Crystal record: SrLaNi2S6 (Fm-3m)

SrLaNi2S6 was derived from CaLaCo2O6 (Fm-3m) by replacing Co by Ni, then replacing O by S, then replacing Ca by Sr.

Structure relaxed by PBEsol in the program VASP. Relaxed separately: the machine-learned potential PET-OMat-S and r2SCAN (VASP).

Computing times, on virtual CPUs of a shared server
Method | k-points | One run
PBEsol (VASP) | 7×7×7 | 2.6 min on 1 CPU
r2SCAN (VASP) | 7×7×7 | 3.6 min on 8 CPUs
PET-OMat-S | n/a | under 1 s on 1 CPU
One run is the wall time to compute the 10-atom cell from scratch, at fixed geometry with those k-points, plus any analysis of its bands, orbitals and charges, which differs between methods.

A machine-learned potential finds that this structure, once disturbed, distorts and gains at least 84 meV per atom. The density of states is a broadened average over interpolated bands, and can be 20% or more from the value at the Fermi level itself. The properties listed below are for a state with no moment on Ni. The formation energy's elemental references include the S8 molecule.

Property | Method and value
Formation energy (eV/atom) | PBEsol gives −0.980, PET-OMat-S gives −0.911
Volume per atom (Å³) | PBEsol gives 18.21, PET-OMat-S gives 19.00, r2SCAN gives 18.95
Bulk modulus (GPa) | PET-OMat-S gives 84
Density of states at E_F (states/eV per atom) | PBEsol gives 0.66, r2SCAN gives 0.59

It has no band gap in PBEsol, and the states at the Fermi level are mainly S p and Ni d.

At 0 K, PET-OMat-S finds it unstable, with imaginary vibration at the zone centre (down to 127i cm⁻¹).

Cubic, Fm-3m (No. 225), with a = 8.998 Å
S 24d (0, 1/4, 1/4)
Sr 4b (0, 0, 1/2)
Ni 8c (1/4, 1/4, 1/4)
La 4a (0, 0, 0)